Relaxed structures: ZnIn2

In ZnIn2, one In atom in 16 was replaced by Cd, Sn or Hg. All runs used one cell of 24 atoms, in which the atoms and the lattice relaxed.

ZnIn2 (Fm-3m), relaxed in HISS:
{"group": "Fm-3m", "cell": {"a": 6.561}, "sites": [["In", "8c", 0.25, 0.25, 0.25], ["Zn", "4a", 0, 0, 0]]}

Cd substituting for In in ZnIn2 (Fm-3m), 1 in 16, relaxed in r2SCAN:
{"group": "F-43m", "cell": {"a": 13.062}, "sites": [["Cd", "4a", 0, 0, 0], ["In", "4b", 0, 0, 0.5], ["In", "4c", 0.25, 0.25, 0.25], ["In", "4d", 0.25, 0.25, 0.75], ["In", "24f", 0, 0, 0.2473], ["In", "24g", 0.0001, 0.25, 0.25], ["Zn", "16e", 0.1245, 0.1245, 0.6245], ["Zn", "16e", 0.1247, 0.1247, 0.1247]]}

Cd substituting for In in ZnIn2 (Fm-3m), 1 in 16, relaxed in PBEsol:
{"group": "F-43m", "cell": {"a": 12.983}, "sites": [["Cd", "4a", 0, 0, 0], ["In", "4b", 0, 0, 0.5], ["In", "4c", 0.25, 0.25, 0.25], ["In", "4d", 0.25, 0.25, 0.75], ["In", "24f", 0, 0, 0.2473], ["In", "24g", 0, 0.25, 0.75], ["Zn", "16e", 0.1244, 0.1244, 0.1244], ["Zn", "16e", 0.1245, 0.1245, 0.6245]]}

Cd substituting for In in ZnIn2 (Fm-3m), 1 in 16, relaxed in HSE06:
{"group": "F-43m", "cell": {"a": 13.188}, "sites": [["Cd", "4a", 0, 0, 0], ["In", "4b", 0, 0, 0.5], ["In", "4c", 0.25, 0.25, 0.25], ["In", "4d", 0.25, 0.25, 0.75], ["In", "24f", 0, 0, 0.2475], ["In", "24g", 0.0001, 0.25, 0.75], ["Zn", "16e", 0.1245, 0.1245, 0.6245], ["Zn", "16e", 0.1247, 0.1247, 0.1247]]}

Cd substituting for In in ZnIn2 (Fm-3m), 1 in 16, relaxed in HISS:
{"group": "F-43m", "cell": {"a": 13.103}, "sites": [["Cd", "4a", 0, 0, 0], ["In", "4b", 0, 0, 0.5], ["In", "4c", 0.25, 0.25, 0.25], ["In", "4d", 0.25, 0.25, 0.75], ["In", "24f", 0, 0, 0.2476], ["In", "24g", 0.0001, 0.25, 0.25], ["Zn", "16e", 0.1246, 0.1246, 0.6246], ["Zn", "16e", 0.1248, 0.1248, 0.1248]]}

Sn substituting for In in ZnIn2 (Fm-3m), 1 in 16, relaxed in r2SCAN:
{"group": "F-43m", "cell": {"a": 13.095}, "sites": [["In", "4b", 0, 0, 0.5], ["In", "4c", 0.25, 0.25, 0.25], ["In", "4d", 0.25, 0.25, 0.75], ["In", "24f", 0, 0, 0.252], ["In", "24g", 0.0002, 0.25, 0.25], ["Sn", "4a", 0, 0, 0], ["Zn", "16e", 0.1247, 0.1247, 0.1247], ["Zn", "16e", 0.1254, 0.1254, 0.6254]]}

Sn substituting for In in ZnIn2 (Fm-3m), 1 in 16, relaxed in PBEsol:
{"group": "F-43m", "cell": {"a": 13.025}, "sites": [["In", "4b", 0, 0, 0.5], ["In", "4c", 0.25, 0.25, 0.25], ["In", "4d", 0.25, 0.25, 0.75], ["In", "24f", 0, 0, 0.2518], ["In", "24g", 0.0001, 0.25, 0.25], ["Sn", "4a", 0, 0, 0], ["Zn", "16e", 0.1247, 0.1247, 0.1247], ["Zn", "16e", 0.1253, 0.1253, 0.6253]]}

Sn substituting for In in ZnIn2 (Fm-3m), 1 in 16, relaxed in HSE06:
{"group": "F-43m", "cell": {"a": 13.218}, "sites": [["In", "4b", 0, 0, 0.5], ["In", "4c", 0.25, 0.25, 0.25], ["In", "4d", 0.25, 0.25, 0.75], ["In", "24f", 0, 0, 0.2517], ["In", "24g", 0.0004, 0.25, 0.25], ["Sn", "4a", 0, 0, 0], ["Zn", "16e", 0.1243, 0.1243, 0.1243], ["Zn", "16e", 0.1254, 0.1254, 0.6254]]}

Sn substituting for In in ZnIn2 (Fm-3m), 1 in 16, relaxed in HISS:
{"group": "F-43m", "cell": {"a": 13.128}, "sites": [["In", "4b", 0, 0, 0.5], ["In", "4c", 0.25, 0.25, 0.25], ["In", "4d", 0.25, 0.25, 0.75], ["In", "24f", 0, 0, 0.2521], ["In", "24g", 0.0003, 0.25, 0.25], ["Sn", "4a", 0, 0, 0], ["Zn", "16e", 0.1245, 0.1245, 0.1245], ["Zn", "16e", 0.1254, 0.1254, 0.6254]]}

Hg substituting for In in ZnIn2 (Fm-3m), 1 in 16, relaxed in r2SCAN:
{"group": "F-43m", "cell": {"a": 13.068}, "sites": [["Hg", "4a", 0, 0, 0], ["In", "4b", 0, 0, 0.5], ["In", "4c", 0.25, 0.25, 0.25], ["In", "4d", 0.25, 0.25, 0.75], ["In", "24f", 0, 0, 0.2488], ["In", "24g", 0.0003, 0.25, 0.25], ["Zn", "16e", 0.1246, 0.1246, 0.1246], ["Zn", "16e", 0.1248, 0.1248, 0.6248]]}

Hg substituting for In in ZnIn2 (Fm-3m), 1 in 16, relaxed in PBEsol:
{"group": "F-43m", "cell": {"a": 12.991}, "sites": [["Hg", "4a", 0, 0, 0], ["In", "4b", 0, 0, 0.5], ["In", "4c", 0.25, 0.25, 0.25], ["In", "4d", 0.25, 0.25, 0.75], ["In", "24f", 0, 0, 0.2482], ["In", "24g", 0.0005, 0.25, 0.25], ["Zn", "16e", 0.1243, 0.1243, 0.1243], ["Zn", "16e", 0.1247, 0.1247, 0.6247]]}

Hg substituting for In in ZnIn2 (Fm-3m), 1 in 16, relaxed in HSE06:
{"group": "F-43m", "cell": {"a": 13.195}, "sites": [["Hg", "4a", 0, 0, 0], ["In", "4b", 0, 0, 0.5], ["In", "4c", 0.25, 0.25, 0.25], ["In", "4d", 0.25, 0.25, 0.75], ["In", "24f", 0, 0, 0.2487], ["In", "24g", 0.0005, 0.25, 0.25], ["Zn", "16e", 0.1244, 0.1244, 0.1244], ["Zn", "16e", 0.1248, 0.1248, 0.6248]]}

Hg substituting for In in ZnIn2 (Fm-3m), 1 in 16, relaxed in HISS:
{"group": "F-43m", "cell": {"a": 13.107}, "sites": [["Hg", "4a", 0, 0, 0], ["In", "4b", 0, 0, 0.5], ["In", "4c", 0.25, 0.25, 0.25], ["In", "4d", 0.25, 0.25, 0.75], ["In", "24f", 0, 0, 0.2488], ["In", "24g", 0.0005, 0.25, 0.25], ["Zn", "16e", 0.1245, 0.1245, 0.1245], ["Zn", "16e", 0.1248, 0.1248, 0.6248]]}
